Relaxed structures: MoO3

One point defect at a time was put into MoO3: O vacancy (site 6 of 6); O interstitial; H interstitial. The perfect cell has 32 atoms. Its lattice was held, and the atoms relaxed.

A neutral O interstitial in MoO3 (P21/c), 32-atom cell, relaxed in r2SCAN:
33
Lattice="7.1905 0 0.0003 0 7.6199 0 0.1519 0 7.8313" pbc="T T T"
O 1.407 3.48 0.074
O 3.597 3.983 1.417
O 1.521 5.689 1.487
Mo 1.787 7.409 1.526
O 7.184 0.284 1.611
Mo 5.367 4.04 1.589
O 5.643 5.759 1.726
O 2.082 1.831 2.039
Mo 1.767 3.575 2.119
Mo 5.379 0.239 2.248
O 5.153 1.974 2.19
O 3.604 7.327 2.175
O 7.204 3.586 2.325
O 2.309 4.755 3.512
O 5.138 4.076 3.892
O 1.543 7.291 3.86
O 5.746 7.536 3.899
O 2.341 3.423 4.032
O 3.694 0.149 5.472
O 0.149 4.025 5.533
Mo 1.94 7.256 5.533
Mo 5.513 4.073 5.573
O 5.731 1.95 5.71
O 1.634 1.763 5.795
O 2.134 5.567 5.957
O 5.247 5.738 6.027
Mo 5.533 0.265 6.133
Mo 1.913 3.429 6.186
O 7.278 7.353 6.176
O 3.73 3.499 6.257
O 2.268 0.097 7.698
O 5.192 0.316 7.817
O 5.961 3.705 7.791

A neutral O interstitial in MoO3 (P21/c), 32-atom cell, relaxed in PBEsol:
33
Lattice="7.2526 0 -0.0583 0 7.6469 0 0.0895 0 7.8627" pbc="T T T"
O 1.448 3.531 0.057
O 3.623 3.949 1.433
O 1.606 5.702 1.515
Mo 1.787 7.443 1.53
O 7.242 0.198 1.598
Mo 5.394 4.067 1.579
O 5.607 5.789 1.864
O 2.029 1.84 1.994
O 5.268 1.986 1.97
Mo 1.762 3.6 2.077
O 3.62 7.448 2.145
Mo 5.41 0.244 2.191
O 7.257 3.651 2.231
O 2.319 4.736 3.504
O 5.725 0.088 3.882
O 5.164 3.919 3.857
O 1.569 7.354 3.851
O 2.259 3.426 4.051
O 3.68 0.061 5.525
Mo 5.522 4.048 5.548
Mo 1.893 7.293 5.545
O 0.085 3.919 5.582
O 1.715 1.768 5.83
O 5.345 5.768 5.834
O 5.612 1.961 5.859
O 1.995 5.578 5.925
Mo 5.517 0.226 6.119
O 7.301 7.466 6.073
Mo 1.9 3.461 6.185
O 3.709 3.634 6.253
O 2.172 0.063 7.71
O 5.231 0.117 7.819
O 5.916 3.903 7.776

A neutral H interstitial in MoO3 (P21/c), 32-atom cell, relaxed in r2SCAN:
33
Lattice="7.1905 0 0.0003 0 7.6199 0 0.1519 0 7.8313" pbc="T T T"
O 2.144 3.869 0.036
O 5.115 0.043 0.054
O 0.104 0.234 1.636
O 0.075 3.414 1.649
Mo 1.943 7.493 1.643
Mo 5.468 3.916 1.659
O 2.231 1.766 1.792
O 5.823 5.674 1.883
O 5.186 1.88 2.071
H 0.414 5.614 2.119
O 1.397 5.597 2.135
Mo 5.503 0.135 2.268
Mo 1.888 3.506 2.252
O 3.646 4.057 2.269
O 3.679 7.233 2.284
O 1.609 0.071 3.888
O 1.596 3.385 3.929
O 5.83 3.854 3.878
O 5.839 7.618 3.943
Mo 1.939 7.328 5.536
O 3.745 0.215 5.602
O 3.749 3.473 5.577
Mo 5.555 3.999 5.569
O 2.184 5.593 5.566
O 5.279 5.713 5.815
O 5.824 1.902 5.948
O 0.17 4.027 6.146
Mo 5.547 0.188 6.193
O 1.724 1.785 6.183
Mo 1.972 3.517 6.213
O 0.166 7.283 6.186
O 5.27 3.806 7.815
O 2.35 7.253 7.809

A neutral H interstitial in MoO3 (P21/c), 32-atom cell, relaxed in PBEsol:
33
Lattice="7.2526 0 -0.0583 0 7.6469 0 0.0895 0 7.8627" pbc="T T T"
O 5.261 -0.001 0.011
O 2.057 3.731 0.041
O 0.095 0.257 1.74
Mo 5.507 3.941 1.653
Mo 1.935 7.538 1.666
O 0.057 3.432 1.774
O 2.21 1.778 1.92
O 5.89 5.701 1.896
O 5.215 1.891 1.982
H 0.379 5.642 2.012
O 1.384 5.624 2.002
O 3.664 4.092 2.135
Mo 5.535 0.146 2.206
Mo 1.894 3.551 2.235
O 3.702 7.271 2.164
O 5.768 0.033 3.912
O 1.698 3.56 3.943
O 5.725 3.825 3.852
O 1.683 7.563 3.877
Mo 5.54 3.995 5.567
Mo 1.927 7.338 5.576
O 3.736 0.148 5.658
O 3.736 3.53 5.683
O 2.13 5.596 5.75
O 5.337 5.731 5.787
O 5.767 1.904 5.939
O 1.718 1.773 6.025
O 0.117 3.974 6.098
O 0.119 7.355 6.124
Mo 5.561 0.169 6.161
Mo 1.922 3.513 6.198
O 5.359 3.853 7.809
O 2.208 7.429 7.827
